Relaxed structures from a DFT study of As on Mo's site in MoSe2 (P63/mmc)

They can include metastable forms and reference structures, such as a clean host or a free molecule. Learned potentials proposed many of the starting structures, and made any amorphous part.

A periodic cell (AsMo37Se76, charge +1), relaxed in r2SCAN+rVV10:
114
Lattice="-11.5687 -8.5875 0 -13.2214 5.725 0 -6.6107 0 -13.0926" pbc="T T T"
Se -16.396 -7.765 -11.538
Se -24.753 -4.775 -11.48
Se -14.864 -4.772 -11.505
Se -18.255 -4.567 -11.528
Se -9.996 -1.971 -11.499
Se -26.406 -1.92 -11.485
Se -23.129 -1.919 -11.468
Se -16.52 -1.875 -11.493
Se -13.231 -1.925 -11.484
Se -19.859 -1.805 -11.502
Se -24.8 0.929 -11.475
Se -14.861 0.939 -11.492
Se -11.589 0.925 -11.49
Se -21.506 0.973 -11.479
Se -18.183 0.97 -11.496
Se -19.838 3.841 -11.471
Se -16.444 3.756 -11.521
Se -21.449 -4.813 -11.404
Se -8.323 0.873 -11.386
As -17.667 -6.362 -9.89
Mo -8.381 -1.019 -9.859
Mo -14.827 -6.675 -9.831
Mo -26.418 -3.841 -9.823
Mo -23.125 -3.822 -9.799
Mo -16.491 -3.767 -9.835
Mo -13.23 -3.832 -9.82
Mo -19.843 -3.654 -9.806
Mo -24.782 -0.969 -9.809
Mo -14.872 -0.954 -9.824
Mo -11.598 -0.975 -9.81
Mo -21.497 -0.921 -9.808
Mo -18.184 -0.92 -9.823
Mo -23.167 1.895 -9.807
Mo -19.837 1.912 -9.829
Mo -16.512 1.889 -9.833
Mo -13.23 1.901 -9.821
Mo -18.053 4.69 -9.842
Mo -10.028 1.822 -9.73
Se -16.469 -7.774 -8.178
Se -21.451 -4.779 -8.152
Se -14.878 -4.778 -8.153
Se -18.225 -4.608 -8.157
Se -26.431 -1.926 -8.156
Se -16.519 -1.883 -8.161
Se -13.244 -1.931 -8.154
Se -14.879 0.939 -8.161
Se -8.403 0.909 -8.159
Se -18.182 0.977 -8.16
Se -13.206 3.81 -8.151
Se -19.841 3.851 -8.217
Se -11.585 -4.788 -8.147
Se -23.131 -1.907 -8.142
Se -9.962 -1.934 -8.128
Se -19.842 -1.804 -8.123
Se -11.677 0.909 -8.113
Se -21.491 0.985 -8.149
Se -16.46 3.755 -8.147
Se -18.177 -6.679 -4.936
Se -14.872 -6.679 -4.931
Se -11.57 -6.679 -4.927
Se -23.137 -3.816 -4.929
Se -19.829 -3.814 -4.935
Se -16.524 -3.817 -4.932
Se -13.22 -3.817 -4.928
Se -9.917 -3.819 -4.932
Se -21.485 -0.954 -4.931
Se -18.177 -0.954 -4.932
Se -14.873 -0.954 -4.93
Se -11.571 -0.953 -4.931
Se -8.262 -0.952 -4.94
Se -4.955 -0.954 -4.935
Se -19.831 1.909 -4.936
Se -16.525 1.909 -4.931
Se -13.223 1.912 -4.928
Se -9.916 1.905 -4.94
Se -14.874 4.773 -4.928
Mo -13.222 -7.632 -3.269
Mo -21.482 -4.772 -3.278
Mo -18.176 -4.77 -3.275
Mo -14.873 -4.772 -3.271
Mo -11.568 -4.771 -3.269
Mo -8.261 -4.77 -3.276
Mo -23.135 -1.907 -3.27
Mo -19.83 -1.907 -3.275
Mo -16.526 -1.909 -3.273
Mo -13.221 -1.907 -3.271
Mo -9.913 -1.907 -3.278
Mo -6.611 -1.907 -3.278
Mo -18.179 0.955 -3.275
Mo -14.874 0.955 -3.271
Mo -11.568 0.956 -3.275
Mo -8.263 0.953 -3.28
Mo -4.957 0.955 -3.274
Mo -16.525 3.818 -3.272
Mo -13.222 3.818 -3.269
Se -14.873 -6.68 -1.611
Se -11.569 -6.679 -1.609
Se -23.132 -3.818 -1.615
Se -19.831 -3.817 -1.619
Se -16.526 -3.817 -1.613
Se -13.223 -3.815 -1.612
Se -9.911 -3.814 -1.617
Se -6.61 -3.815 -1.618
Se -21.481 -0.952 -1.615
Se -18.178 -0.954 -1.615
Se -14.875 -0.954 -1.613
Se -11.565 -0.953 -1.617
Se -8.263 -0.953 -1.62
Se -4.96 -0.955 -1.618
Se -16.528 1.908 -1.615
Se -13.221 1.91 -1.613
Se -9.913 1.908 -1.62
Se -6.612 1.908 -1.618
Se -14.877 4.774 -1.607

A periodic cell (AsMo37Se76, charge -1), relaxed in r2SCAN+rVV10:
114
Lattice="-11.5687 -8.5875 0 -13.2214 5.725 0 -6.6107 0 -13.0926" pbc="T T T"
Se -16.395 -7.773 -11.53
Se -24.764 -4.786 -11.486
Se -21.471 -4.798 -11.46
Se -14.885 -4.782 -11.496
Se -18.238 -4.588 -11.528
Se -26.401 -1.931 -11.503
Se -23.128 -1.908 -11.485
Se -16.527 -1.87 -11.5
Se -13.24 -1.928 -11.49
Se -9.966 -1.931 -11.491
Se -19.859 -1.814 -11.504
Se -24.811 0.939 -11.491
Se -14.869 0.933 -11.498
Se -11.611 0.926 -11.491
Se -21.508 0.989 -11.488
Se -18.188 0.979 -11.488
Se -19.849 3.843 -11.46
Se -16.457 3.755 -11.508
Se -8.29 0.938 -11.374
As -17.695 -6.402 -9.876
Mo -14.805 -6.705 -9.838
Mo -26.414 -3.837 -9.83
Mo -23.125 -3.823 -9.826
Mo -13.237 -3.833 -9.83
Mo -19.872 -3.69 -9.833
Mo -16.514 -3.749 -9.838
Mo -24.785 -0.968 -9.829
Mo -14.879 -0.955 -9.828
Mo -11.605 -0.976 -9.821
Mo -8.347 -0.996 -9.808
Mo -21.5 -0.906 -9.827
Mo -18.184 -0.92 -9.83
Mo -23.18 1.901 -9.826
Mo -19.844 1.927 -9.827
Mo -16.501 1.883 -9.829
Mo -13.243 1.887 -9.826
Mo -9.989 1.855 -9.808
Mo -18.085 4.671 -9.835
Se -16.426 -7.762 -8.175
Se -21.469 -4.784 -8.187
Se -14.893 -4.787 -8.174
Se -11.593 -4.789 -8.166
Se -18.242 -4.623 -8.177
Se -26.411 -1.929 -8.16
Se -23.13 -1.906 -8.169
Se -16.531 -1.88 -8.163
Se -13.247 -1.933 -8.163
Se -19.855 -1.82 -8.157
Se -14.873 0.933 -8.158
Se -8.351 0.902 -8.171
Se -21.507 0.987 -8.164
Se -18.185 0.976 -8.169
Se -19.835 3.839 -8.188
Se -16.461 3.76 -8.154
Se -13.199 3.804 -8.169
Se -9.975 -1.942 -8.148
Se -11.626 0.924 -8.148
Se -18.177 -6.68 -4.944
Se -14.872 -6.68 -4.936
Se -11.569 -6.679 -4.932
Se -23.138 -3.816 -4.936
Se -19.832 -3.815 -4.942
Se -16.524 -3.818 -4.938
Se -13.221 -3.818 -4.934
Se -9.917 -3.817 -4.937
Se -21.486 -0.954 -4.937
Se -18.178 -0.954 -4.938
Se -14.873 -0.954 -4.936
Se -11.57 -0.954 -4.938
Se -8.264 -0.953 -4.947
Se -4.955 -0.953 -4.939
Se -19.832 1.91 -4.94
Se -16.525 1.91 -4.935
Se -13.223 1.912 -4.935
Se -9.916 1.908 -4.946
Se -14.874 4.773 -4.933
Mo -13.221 -7.633 -3.272
Mo -21.483 -4.771 -3.28
Mo -18.178 -4.771 -3.281
Mo -14.874 -4.773 -3.275
Mo -11.568 -4.77 -3.273
Mo -8.262 -4.77 -3.279
Mo -23.136 -1.908 -3.274
Mo -19.831 -1.907 -3.279
Mo -16.526 -1.909 -3.278
Mo -13.221 -1.908 -3.276
Mo -9.914 -1.907 -3.28
Mo -6.61 -1.907 -3.281
Mo -18.179 0.955 -3.279
Mo -14.873 0.955 -3.275
Mo -11.568 0.956 -3.279
Mo -8.263 0.953 -3.286
Mo -4.956 0.955 -3.278
Mo -16.525 3.819 -3.274
Mo -13.222 3.819 -3.274
Se -14.874 -6.681 -1.61
Se -11.568 -6.679 -1.611
Se -23.135 -3.818 -1.616
Se -19.831 -3.817 -1.621
Se -16.527 -3.818 -1.617
Se -13.223 -3.815 -1.614
Se -9.913 -3.814 -1.618
Se -6.61 -3.815 -1.619
Se -21.482 -0.953 -1.618
Se -18.178 -0.954 -1.619
Se -14.875 -0.954 -1.617
Se -11.567 -0.952 -1.619
Se -8.262 -0.952 -1.623
Se -4.959 -0.953 -1.618
Se -16.527 1.909 -1.616
Se -13.22 1.91 -1.616
Se -9.913 1.907 -1.623
Se -6.612 1.908 -1.622
Se -14.875 4.774 -1.608

A periodic cell (AsMo37Se76, charge -3), relaxed in r2SCAN+rVV10:
114
Lattice="-11.5687 -8.5875 0 -13.2214 5.725 0 -6.6107 0 -13.0926" pbc="T T T"
Se -16.444 -7.677 -11.5
Se -24.766 -4.777 -11.479
Se -21.466 -4.777 -11.466
Se -14.889 -4.781 -11.465
Se -18.18 -4.664 -11.507
Se -26.405 -1.927 -11.493
Se -23.117 -1.907 -11.478
Se -19.831 -1.862 -11.493
Se -16.525 -1.868 -11.495
Se -13.241 -1.917 -11.48
Se -9.954 -1.929 -11.495
Se -24.803 0.942 -11.479
Se -11.598 0.934 -11.495
Se -8.354 0.898 -11.512
Se -21.493 0.975 -11.479
Se -18.18 0.979 -11.478
Se -14.871 0.959 -11.485
Se -19.832 3.839 -11.464
Se -16.49 3.804 -11.496
As -18.206 -6.667 -9.806
Mo -14.787 -6.692 -9.82
Mo -26.418 -3.828 -9.821
Mo -23.122 -3.817 -9.821
Mo -13.229 -3.823 -9.82
Mo -19.864 -3.734 -9.821
Mo -16.494 -3.73 -9.821
Mo -24.774 -0.971 -9.82
Mo -11.591 -0.967 -9.821
Mo -8.324 -1.025 -9.822
Mo -21.475 -0.927 -9.821
Mo -18.174 -0.925 -9.821
Mo -14.883 -0.934 -9.821
Mo -23.165 1.907 -9.82
Mo -19.835 1.925 -9.821
Mo -16.507 1.915 -9.821
Mo -13.225 1.895 -9.821
Mo -10.001 1.896 -9.821
Mo -18.121 4.705 -9.822
Se -21.468 -4.777 -8.176
Se -14.889 -4.78 -8.175
Se -11.581 -4.783 -8.162
Se -23.117 -1.907 -8.163
Se -13.241 -1.917 -8.161
Se -21.492 0.974 -8.163
Se -18.18 0.979 -8.164
Se -14.871 0.959 -8.156
Se -19.831 3.838 -8.179
Se -13.197 3.81 -8.162
Se -16.443 -7.678 -8.14
Se -18.179 -4.663 -8.135
Se -26.404 -1.928 -8.147
Se -19.83 -1.863 -8.149
Se -16.525 -1.867 -8.146
Se -9.953 -1.928 -8.147
Se -11.598 0.935 -8.147
Se -8.357 0.898 -8.125
Se -16.49 3.803 -8.145
Se -18.178 -6.679 -4.941
Se -14.873 -6.68 -4.937
Se -11.567 -6.679 -4.93
Se -23.138 -3.814 -4.935
Se -19.836 -3.816 -4.935
Se -16.526 -3.817 -4.94
Se -13.22 -3.817 -4.936
Se -9.916 -3.819 -4.932
Se -21.486 -0.955 -4.932
Se -18.181 -0.953 -4.934
Se -14.872 -0.953 -4.933
Se -11.567 -0.957 -4.937
Se -8.261 -0.955 -4.938
Se -4.956 -0.952 -4.938
Se -19.833 1.907 -4.936
Se -16.527 1.91 -4.933
Se -13.221 1.911 -4.936
Se -9.913 1.912 -4.938
Se -14.873 4.773 -4.934
Mo -13.222 -7.632 -3.27
Mo -21.489 -4.769 -3.269
Mo -18.177 -4.768 -3.278
Mo -14.875 -4.77 -3.275
Mo -11.568 -4.77 -3.27
Mo -8.263 -4.773 -3.272
Mo -23.136 -1.909 -3.268
Mo -19.833 -1.908 -3.271
Mo -16.526 -1.912 -3.276
Mo -13.219 -1.909 -3.271
Mo -9.913 -1.909 -3.274
Mo -6.608 -1.908 -3.273
Mo -18.18 0.957 -3.272
Mo -14.872 0.957 -3.273
Mo -11.567 0.954 -3.279
Mo -8.262 0.953 -3.278
Mo -4.956 0.955 -3.276
Mo -16.526 3.819 -3.273
Mo -13.22 3.817 -3.272
Se -14.875 -6.677 -1.611
Se -11.569 -6.678 -1.605
Se -23.139 -3.816 -1.606
Se -19.83 -3.818 -1.612
Se -16.527 -3.817 -1.61
Se -13.222 -3.818 -1.609
Se -9.916 -3.816 -1.609
Se -6.611 -3.815 -1.609
Se -21.485 -0.955 -1.606
Se -18.177 -0.954 -1.613
Se -14.874 -0.953 -1.615
Se -11.566 -0.952 -1.612
Se -8.261 -0.953 -1.614
Se -4.956 -0.952 -1.61
Se -16.524 1.91 -1.612
Se -13.218 1.906 -1.61
Se -9.915 1.906 -1.615
Se -6.611 1.91 -1.617
Se -14.874 4.773 -1.609

A periodic cell (AsMo37Se76, charge -2, atomic moments summing to 0.8 μB), relaxed in r2SCAN+rVV10:
114
Lattice="-11.5687 -8.5875 0 -13.2214 5.725 0 -6.6107 0 -13.0926" pbc="T T T"
Se -16.401 -7.75 -11.533
Se -24.76 -4.784 -11.478
Se -21.463 -4.791 -11.455
Se -14.891 -4.785 -11.474
Se -18.221 -4.603 -11.533
Se -26.403 -1.928 -11.483
Se -23.119 -1.909 -11.476
Se -16.526 -1.873 -11.481
Se -13.242 -1.928 -11.479
Se -9.961 -1.932 -11.488
Se -19.843 -1.827 -11.494
Se -24.808 0.939 -11.479
Se -14.87 0.943 -11.487
Se -11.608 0.926 -11.488
Se -21.5 0.985 -11.478
Se -18.182 0.984 -11.478
Se -19.842 3.846 -11.455
Se -16.464 3.774 -11.496
Se -8.32 0.92 -11.44
Mo -14.812 -6.708 -9.818
As -17.721 -6.417 -9.823
Mo -26.408 -3.836 -9.818
Mo -23.12 -3.822 -9.819
Mo -16.52 -3.753 -9.819
Mo -13.235 -3.833 -9.817
Mo -19.864 -3.697 -9.819
Mo -24.773 -0.966 -9.818
Mo -11.6 -0.976 -9.818
Mo -8.339 -0.995 -9.817
Mo -21.487 -0.913 -9.818
Mo -18.179 -0.914 -9.819
Mo -14.875 -0.946 -9.818
Mo -23.174 1.901 -9.818
Mo -19.84 1.929 -9.818
Mo -16.5 1.897 -9.818
Mo -13.236 1.889 -9.818
Mo -9.985 1.863 -9.818
Mo -18.089 4.682 -9.819
Se -21.463 -4.79 -8.182
Se -14.892 -4.786 -8.162
Se -11.587 -4.786 -8.157
Se -26.403 -1.928 -8.153
Se -23.119 -1.909 -8.16
Se -16.526 -1.874 -8.156
Se -13.242 -1.928 -8.156
Se -8.322 0.92 -8.191
Se -21.5 0.984 -8.159
Se -18.182 0.984 -8.159
Se -19.84 3.846 -8.182
Se -13.191 3.803 -8.158
Se -16.402 -7.75 -8.107
Se -18.22 -4.605 -8.107
Se -9.961 -1.933 -8.147
Se -19.842 -1.828 -8.144
Se -14.87 0.943 -8.15
Se -11.608 0.927 -8.148
Se -16.464 3.774 -8.14
Se -18.178 -6.679 -4.939
Se -14.872 -6.679 -4.93
Se -11.569 -6.679 -4.927
Se -23.138 -3.816 -4.933
Se -19.835 -3.815 -4.936
Se -16.524 -3.817 -4.933
Se -13.221 -3.818 -4.93
Se -9.917 -3.818 -4.933
Se -21.486 -0.955 -4.933
Se -18.178 -0.954 -4.933
Se -14.873 -0.954 -4.931
Se -11.57 -0.955 -4.935
Se -8.263 -0.953 -4.942
Se -4.956 -0.954 -4.934
Se -19.832 1.909 -4.935
Se -16.526 1.91 -4.931
Se -13.222 1.911 -4.932
Se -9.915 1.908 -4.942
Se -14.874 4.774 -4.93
Mo -13.222 -7.633 -3.265
Mo -21.485 -4.771 -3.273
Mo -18.179 -4.77 -3.276
Mo -14.874 -4.771 -3.27
Mo -11.568 -4.77 -3.268
Mo -8.262 -4.77 -3.274
Mo -23.136 -1.909 -3.269
Mo -19.832 -1.908 -3.274
Mo -16.526 -1.909 -3.272
Mo -13.221 -1.909 -3.27
Mo -9.914 -1.907 -3.276
Mo -6.61 -1.907 -3.275
Mo -18.179 0.955 -3.272
Mo -14.873 0.956 -3.271
Mo -11.567 0.956 -3.276
Mo -8.263 0.954 -3.28
Mo -4.956 0.955 -3.273
Mo -16.525 3.818 -3.27
Mo -13.221 3.818 -3.271
Se -14.875 -6.68 -1.604
Se -11.568 -6.679 -1.605
Se -23.137 -3.818 -1.61
Se -19.831 -3.817 -1.614
Se -16.528 -3.818 -1.61
Se -13.222 -3.816 -1.608
Se -9.913 -3.815 -1.612
Se -6.611 -3.815 -1.613
Se -21.483 -0.953 -1.612
Se -18.179 -0.954 -1.613
Se -14.874 -0.954 -1.612
Se -11.566 -0.952 -1.614
Se -8.263 -0.952 -1.617
Se -4.959 -0.953 -1.612
Se -16.526 1.909 -1.611
Se -13.219 1.909 -1.611
Se -9.914 1.907 -1.617
Se -6.612 1.909 -1.617
Se -14.874 4.773 -1.603

A periodic cell (AsMo37Se76, atomic moments summing to 0.9 μB), relaxed in r2SCAN+rVV10:
114
Lattice="-11.5687 -8.5875 0 -13.2214 5.725 0 -6.6107 0 -13.0926" pbc="T T T"
Se -16.37 -7.77 -11.563
Se -18.221 -4.55 -11.563
Se -24.745 -4.771 -11.481
Se -14.852 -4.761 -11.511
Se -26.387 -1.916 -11.498
Se -23.113 -1.902 -11.479
Se -16.505 -1.858 -11.498
Se -13.218 -1.911 -11.482
Se -9.951 -1.922 -11.478
Se -19.843 -1.795 -11.51
Se -24.787 0.949 -11.485
Se -14.85 0.947 -11.49
Se -11.585 0.936 -11.481
Se -21.488 0.993 -11.481
Se -18.171 0.987 -11.488
Se -16.435 3.76 -11.514
Se -21.448 -4.799 -11.433
Se -19.838 3.857 -11.444
Se -8.261 0.947 -11.323
As -17.679 -6.377 -9.957
Mo -14.805 -6.673 -9.849
Mo -26.404 -3.827 -9.827
Mo -23.111 -3.807 -9.814
Mo -16.484 -3.754 -9.849
Mo -13.217 -3.821 -9.828
Mo -19.836 -3.659 -9.831
Mo -24.769 -0.957 -9.822
Mo -11.588 -0.963 -9.805
Mo -8.35 -0.991 -9.783
Mo -21.483 -0.906 -9.819
Mo -18.169 -0.912 -9.828
Mo -14.863 -0.944 -9.823
Mo -9.991 1.848 -9.765
Mo -23.157 1.906 -9.815
Mo -19.825 1.928 -9.819
Mo -16.493 1.896 -9.826
Mo -13.222 1.904 -9.817
Mo -18.049 4.694 -9.838
Se -16.465 -7.741 -8.211
Se -21.445 -4.766 -8.172
Se -14.872 -4.774 -8.172
Se -11.577 -4.78 -8.159
Se -18.23 -4.644 -8.202
Se -26.416 -1.911 -8.164
Se -23.118 -1.895 -8.156
Se -16.515 -1.885 -8.166
Se -13.234 -1.924 -8.156
Se -14.862 0.946 -8.155
Se -21.485 0.99 -8.154
Se -18.165 0.981 -8.161
Se -19.812 3.849 -8.183
Se -13.187 3.821 -8.159
Se -9.967 -1.943 -8.126
Se -19.832 -1.807 -8.142
Se -11.632 0.929 -8.12
Se -8.401 0.879 -8.083
Se -16.445 3.772 -8.148
Se -18.179 -6.68 -4.939
Se -14.874 -6.681 -4.934
Se -11.568 -6.679 -4.93
Se -23.138 -3.817 -4.932
Se -19.831 -3.816 -4.938
Se -16.526 -3.819 -4.936
Se -13.221 -3.817 -4.931
Se -9.917 -3.817 -4.934
Se -21.485 -0.954 -4.934
Se -18.177 -0.954 -4.935
Se -14.873 -0.954 -4.933
Se -11.57 -0.953 -4.933
Se -8.263 -0.956 -4.94
Se -4.955 -0.953 -4.936
Se -19.831 1.91 -4.937
Se -16.525 1.91 -4.932
Se -13.223 1.911 -4.93
Se -9.918 1.91 -4.939
Se -14.873 4.772 -4.931
Mo -13.221 -7.633 -3.271
Mo -21.483 -4.771 -3.276
Mo -18.178 -4.771 -3.277
Mo -14.874 -4.773 -3.274
Mo -11.568 -4.77 -3.271
Mo -8.261 -4.77 -3.278
Mo -23.136 -1.908 -3.272
Mo -19.83 -1.907 -3.277
Mo -16.526 -1.909 -3.276
Mo -13.221 -1.907 -3.273
Mo -9.914 -1.907 -3.277
Mo -6.609 -1.907 -3.277
Mo -18.178 0.955 -3.277
Mo -14.874 0.955 -3.272
Mo -11.569 0.957 -3.274
Mo -8.264 0.953 -3.282
Mo -4.957 0.955 -3.275
Mo -16.525 3.819 -3.272
Mo -13.222 3.819 -3.271
Se -14.873 -6.681 -1.61
Se -11.568 -6.679 -1.611
Se -23.135 -3.818 -1.614
Se -19.83 -3.816 -1.618
Se -16.526 -3.819 -1.615
Se -13.224 -3.816 -1.614
Se -9.912 -3.815 -1.618
Se -6.609 -3.815 -1.618
Se -21.481 -0.952 -1.618
Se -18.178 -0.954 -1.617
Se -14.876 -0.954 -1.615
Se -11.567 -0.953 -1.616
Se -8.262 -0.953 -1.619
Se -4.959 -0.953 -1.616
Se -16.527 1.909 -1.614
Se -13.221 1.91 -1.613
Se -9.914 1.908 -1.619
Se -6.612 1.908 -1.619
Se -14.875 4.775 -1.607

A periodic cell (AsMo17Se36, charge +1), relaxed in HSE06:
54
Lattice="9.916 0 0 4.958 8.5875 0 0 0 13.0926" pbc="T T T"
Se 1.776 0.829 1.582
Se 4.982 0.954 1.613
Se 3.332 3.826 1.61
Se 9.839 3.987 1.586
Se 4.974 6.69 1.642
Se 8.315 6.72 1.573
Se 11.534 6.653 1.593
Se 8.246 0.891 1.744
Se 6.646 3.782 1.69
As 10.456 2.23 3.215
Mo 13.132 7.568 3.226
Mo 3.346 1.929 3.261
Mo 4.966 4.768 3.274
Mo 11.607 4.797 3.263
Mo 8.259 4.902 3.269
Mo 6.71 7.56 3.266
Mo 9.913 7.637 3.276
Mo 6.514 1.849 3.358
Se 1.707 0.817 4.906
Se 8.149 0.927 4.9
Se 3.317 3.829 4.92
Se 6.642 3.831 4.912
Se 9.868 3.962 4.915
Se 4.953 6.707 4.871
Se 11.566 6.685 4.942
Se 4.884 0.94 4.964
Se 8.312 6.709 4.966
Se 3.308 1.911 8.186
Se 6.615 1.904 8.179
Se 9.917 1.909 8.184
Se 4.961 4.774 8.186
Se 8.269 4.772 8.185
Se 11.571 4.771 8.185
Se 6.611 7.634 8.188
Se 9.92 7.636 8.188
Se 13.226 7.636 8.185
Mo 1.659 0.962 9.82
Mo 4.967 0.963 9.819
Mo 8.269 0.959 9.818
Mo 3.312 3.822 9.82
Mo 6.619 3.819 9.815
Mo 9.924 3.822 9.821
Mo 4.963 6.687 9.824
Mo 8.271 6.685 9.82
Mo 11.579 6.686 9.82
Se 3.308 1.911 11.454
Se 6.617 1.909 11.454
Se 9.916 1.909 11.455
Se 4.963 4.771 11.453
Se 8.263 4.771 11.451
Se 11.573 4.773 11.453
Se 6.614 7.637 11.454
Se 9.921 7.636 11.451
Se 13.221 7.639 11.46

A periodic cell (AsMo17Se36, net moment 1 μB), relaxed in HSE06:
54
Lattice="9.916 0 0 4.958 8.5875 0 0 0 13.0926" pbc="T T T"
Se 1.793 0.824 1.544
Se 9.875 4.015 1.547
Se 4.987 0.954 1.613
Se 3.333 3.833 1.61
Se 8.323 6.719 1.576
Se 11.579 6.707 1.615
Se 6.639 3.793 1.677
Se 4.951 6.705 1.671
Se 8.305 0.971 1.847
As 10.435 2.216 3.131
Mo 3.359 1.917 3.248
Mo 11.603 4.812 3.248
Mo 6.53 1.864 3.332
Mo 4.968 4.772 3.274
Mo 8.263 4.889 3.254
Mo 6.704 7.571 3.251
Mo 9.921 7.641 3.279
Mo 13.149 7.583 3.322
Se 1.694 0.849 4.86
Se 3.309 3.82 4.902
Se 6.642 3.829 4.899
Se 9.853 3.913 4.866
Se 4.981 6.694 4.896
Se 8.306 6.709 4.946
Se 4.915 0.946 4.96
Se 8.124 0.875 5.011
Se 11.544 6.654 4.955
Se 3.313 1.914 8.183
Se 6.62 1.914 8.18
Se 9.925 1.914 8.182
Se 4.968 4.777 8.185
Se 8.274 4.776 8.185
Se 11.577 4.774 8.183
Se 6.619 7.639 8.186
Se 9.926 7.64 8.185
Se 13.231 7.638 8.18
Mo 1.666 0.965 9.821
Mo 4.973 0.967 9.819
Mo 8.275 0.963 9.815
Mo 3.319 3.827 9.819
Mo 6.624 3.824 9.82
Mo 9.93 3.825 9.821
Mo 4.969 6.69 9.822
Mo 8.277 6.689 9.821
Mo 11.585 6.689 9.819
Se 3.315 1.915 11.454
Se 6.623 1.911 11.457
Se 9.922 1.912 11.455
Se 4.969 4.776 11.456
Se 8.271 4.775 11.454
Se 11.58 4.777 11.454
Se 6.619 7.639 11.455
Se 9.928 7.641 11.453
Se 13.229 7.644 11.458

A periodic cell (AsMo17Se36, charge -1), relaxed in HSE06:
54
Lattice="9.916 0 0 4.958 8.5875 0 0 0 13.0926" pbc="T T T"
Se 1.754 0.818 1.563
Se 4.956 0.944 1.586
Se 3.287 3.807 1.613
Se 6.61 3.797 1.646
Se 9.849 3.978 1.565
Se 4.94 6.681 1.646
Se 8.296 6.701 1.579
Se 11.558 6.686 1.595
Se 8.262 0.95 1.759
Mo 3.342 1.879 3.244
As 10.39 2.186 3.2
Mo 11.557 4.811 3.245
Mo 8.236 4.861 3.244
Mo 6.671 7.559 3.242
Mo 6.529 1.864 3.276
Mo 4.941 4.755 3.253
Mo 9.909 7.634 3.256
Mo 13.151 7.582 3.278
Se 1.718 0.825 4.883
Se 4.931 0.94 4.931
Se 8.179 0.9 4.903
Se 3.279 3.802 4.881
Se 6.612 3.811 4.867
Se 9.837 3.935 4.887
Se 4.955 6.674 4.869
Se 8.29 6.697 4.916
Se 11.541 6.664 4.924
Se 3.296 1.903 8.172
Se 6.604 1.901 8.168
Se 9.907 1.902 8.172
Se 4.95 4.765 8.174
Se 8.255 4.765 8.174
Se 11.559 4.764 8.173
Se 6.601 7.627 8.175
Se 9.908 7.63 8.175
Se 13.213 7.63 8.168
Mo 1.648 0.952 9.81
Mo 4.955 0.955 9.81
Mo 8.257 0.951 9.808
Mo 3.3 3.814 9.809
Mo 6.606 3.811 9.81
Mo 9.911 3.815 9.811
Mo 4.95 6.679 9.811
Mo 8.258 6.677 9.811
Mo 11.567 6.678 9.809
Se 3.297 1.903 11.446
Se 9.906 1.901 11.447
Se 4.95 4.765 11.447
Se 8.253 4.764 11.445
Se 11.562 4.766 11.446
Se 6.601 7.628 11.447
Se 9.911 7.629 11.445
Se 6.606 1.899 11.451
Se 13.212 7.632 11.45

A periodic cell (AsMo17Se36, charge -2, net moment 1 μB), relaxed in HSE06:
54
Lattice="9.916 0 0 4.958 8.5875 0 0 0 13.0926" pbc="T T T"
Se 1.749 0.844 1.552
Se 4.947 0.947 1.589
Se 3.288 3.808 1.63
Se 6.619 3.804 1.649
Se 9.871 3.962 1.554
Se 8.295 6.702 1.592
Se 11.555 6.678 1.599
Se 8.213 0.923 1.659
Se 4.95 6.686 1.65
Mo 3.339 1.879 3.258
Mo 6.534 1.87 3.259
As 10.364 2.169 3.254
Mo 4.945 4.758 3.259
Mo 11.555 4.809 3.259
Mo 8.25 4.86 3.258
Mo 6.679 7.571 3.259
Mo 9.922 7.642 3.259
Mo 13.156 7.585 3.263
Se 4.946 0.945 4.928
Se 8.209 0.918 4.869
Se 3.288 3.807 4.888
Se 6.62 3.805 4.868
Se 4.952 6.685 4.871
Se 8.296 6.699 4.926
Se 11.553 6.675 4.921
Se 1.751 0.844 4.961
Se 9.869 3.956 4.962
Se 3.304 1.908 8.165
Se 6.611 1.904 8.161
Se 9.913 1.907 8.163
Se 4.957 4.77 8.164
Se 8.261 4.769 8.165
Se 11.567 4.769 8.165
Se 6.606 7.631 8.165
Se 9.914 7.635 8.166
Se 13.219 7.636 8.159
Mo 1.655 0.955 9.802
Mo 4.961 0.959 9.805
Mo 8.263 0.955 9.803
Mo 3.307 3.818 9.803
Mo 6.612 3.815 9.803
Mo 9.917 3.82 9.804
Mo 4.957 6.683 9.804
Mo 8.263 6.681 9.803
Mo 11.574 6.681 9.801
Se 3.302 1.907 11.442
Se 6.613 1.903 11.447
Se 9.913 1.906 11.443
Se 4.957 4.769 11.442
Se 8.259 4.768 11.44
Se 11.569 4.77 11.44
Se 6.607 7.632 11.441
Se 9.917 7.631 11.44
Se 13.218 7.635 11.445

A periodic cell (AsMo17Se36, charge -3), relaxed in HSE06:
54
Lattice="9.916 0 0 4.958 8.5875 0 0 0 13.0926" pbc="T T T"
Se 1.722 0.909 1.612
Se 4.97 0.949 1.584
Se 8.173 0.899 1.575
Se 3.288 3.81 1.648
Se 6.619 3.824 1.645
Se 9.916 3.913 1.611
Se 8.283 6.697 1.627
Se 11.567 6.704 1.595
Se 4.967 6.679 1.65
Mo 3.388 1.881 3.267
Mo 6.528 1.905 3.264
As 9.891 1.917 3.285
Mo 4.951 4.763 3.268
Mo 8.256 4.829 3.267
Mo 11.58 4.854 3.267
Mo 6.652 7.593 3.269
Mo 9.932 7.65 3.267
Mo 13.182 7.564 3.271
Se 1.729 0.906 4.926
Se 4.975 0.948 4.949
Se 3.289 3.809 4.887
Se 6.621 3.823 4.885
Se 9.915 3.91 4.928
Se 4.967 6.677 4.89
Se 8.284 6.694 4.909
Se 11.566 6.699 4.943
Se 8.173 0.899 4.961
Se 3.307 1.908 8.177
Se 6.614 1.907 8.176
Se 9.917 1.912 8.175
Se 4.959 4.774 8.171
Se 8.263 4.77 8.178
Se 11.568 4.77 8.177
Se 6.607 7.63 8.175
Se 9.916 7.638 8.178
Se 13.225 7.639 8.173
Mo 1.656 0.956 9.815
Mo 4.964 0.961 9.821
Mo 8.27 0.959 9.817
Mo 3.313 3.821 9.817
Mo 6.611 3.818 9.815
Mo 9.919 3.822 9.82
Mo 4.96 6.679 9.819
Mo 8.264 6.683 9.817
Mo 11.577 6.683 9.814
Se 3.303 1.907 11.459
Se 6.618 1.907 11.462
Se 9.919 1.907 11.46
Se 4.962 4.769 11.464
Se 8.258 4.77 11.458
Se 11.571 4.772 11.457
Se 6.609 7.634 11.458
Se 9.919 7.632 11.456
Se 13.223 7.636 11.459
